Computed properties of Ti4Ni4SiGe3 (P-43m)

Ti4Ni4SiGe3 was modelled from TiNiSi (F-43m; itself made from TiPtGe by substitution) by replacing 75% of the Si by Ge in an ordered pattern.

We optimised the atoms and lattice with plane-wave PBEsol in VASP, keeping the symmetry. We then ran G0W0@PBE (VASP) on the result. For comparison we relaxed it with the machine-learned potential MACE-MPA-0+D3(BJ).

Computing times, on virtual CPUs of a shared server
Method | k-points | One run
PBEsol (VASP) | 5×5×5 | 3.4 min on 1 CPU
r2SCAN+rVV10 (VASP) | 5×5×5 | 8.7 min on 2 CPUs
PBE0 (VASP) | 3×3×3 | 8.5 min on 4 CPUs
G0W0@PBE (VASP) | 2×2×2 | 11 min on 8 CPUs
MACE-MPA-0+D3(BJ) | n/a | under 1 s on 1 CPU
One run is the wall time to compute the 12-atom cell from scratch, at fixed geometry with those k-points, plus any analysis of its bands, orbitals and charges, which differs between methods.

The G0W0@PBE gap is rough, as its k-mesh is coarse. The properties listed below are for a state with no moment on Ni.

Band gap (eV): PBEsol gives 0.68, G0W0@PBE gives 1.02
Formation energy (eV/atom): PBEsol gives −0.762, MACE-MPA-0+D3(BJ) gives −0.679
Volume per atom (Å³): PBEsol gives 14.42, MACE-MPA-0+D3(BJ) gives 14.42
Bulk modulus (GPa): PBEsol gives 163, MACE-MPA-0+D3(BJ) gives 152

In PBEsol the gap is direct in this ordered cell; the valence edge is mainly Ti d; the conduction edge is mainly Ni d and Ti d. The hybrid PBE0 in the program VASP disagrees on the band gap, giving 1.60 eV.

At 0 K, PBEsol finds no imaginary vibration at the zone centre.

The crystal is cubic (P-43m). Its primitive cell in extended XYZ format, in Å:
12
Lattice="0 -5.5725 0 -5.5725 0 0 0 0 -5.5725" pbc="T T T"
Ge -2.786 -2.786 -2.786
Ge 0 -2.786 0
Ge -2.786 0 0
Si 0 0 -2.786
Ti 0 0 0
Ti -2.786 0 -2.786
Ti 0 -2.786 -2.786
Ti -2.786 -2.786 0
Ni -4.198 -4.198 -4.161
Ni -1.375 -4.198 -1.411
Ni -4.198 -1.375 -1.411
Ni -1.375 -1.375 -4.161